Hexagonal Li2MgSb from first principles

This crystal was derived from Na2MgPb (P63/mmc) by replacing Na by Li, then replacing Pb by Sb.

Method
VASP relaxed the cell in PBEsol, with PBE PAW potentials (Li_sv, Mg, Sb), a 520 eV cutoff, Gaussian smearing of 0.1 eV. A copy was also relaxed with the machine-learned potential PET-MAD-S 1.6, r2SCAN (VASP) and PBE (GPAW).

Computing times, on virtual CPUs of a shared server
Method | k-points | One run
PBEsol (VASP) | 8×8×4 | not given
PBE (GPAW) | 8×8×4 | 2.6 min on 2 CPUs
r2SCAN (VASP) | 8×8×4 | not given
HSE06 (VASP) | 5×5×2 | not given
PET-MAD-S 1.6 | n/a | under 1 s on 1 CPU
One run is the wall time to compute the 8-atom cell from scratch, at fixed geometry with those k-points, plus any analysis of its bands, orbitals and charges, which differs between methods.

A machine-learned potential finds that this structure, once disturbed, distorts and gains at least 56 meV per atom. The density of states is a broadened average over interpolated bands, and can be 20% or more from the value at the Fermi level itself.

Structure
data_Li2MgSb
_symmetry_space_group_name_H-M 'P63/mmc'
_symmetry_Int_Tables_number 194
_cell_length_a 4.889
_cell_length_b 4.889
_cell_length_c 8.379
_cell_angle_alpha 90
_cell_angle_beta 90
_cell_angle_gamma 120
loop_
_atom_site_label
_atom_site_fract_x
_atom_site_fract_y
_atom_site_fract_z
Li1 0.6667 0.3333 0.0761
Mg1 0 0 0.25
Sb1 0.3333 0.6667 0.25

Stability
At 0 K, PBEsol finds it unstable against strain.

Properties
Formation energy (eV/atom): PBEsol gives −0.350, PET-MAD-S 1.6 gives −0.419, r2SCAN gives −0.400, PBE gives −0.345
Volume per atom (Å³): PBEsol gives 21.68, PET-MAD-S 1.6 gives 21.70, r2SCAN gives 21.94, PBE gives 22.29
Density of states at E_F (states/eV per atom): PBEsol gives 0.45, r2SCAN gives 0.39, PBE gives 0.46
Highest phonon at Γ (cm⁻¹): PBEsol gives 368, PET-MAD-S 1.6 gives 360

It has no band gap in PBEsol.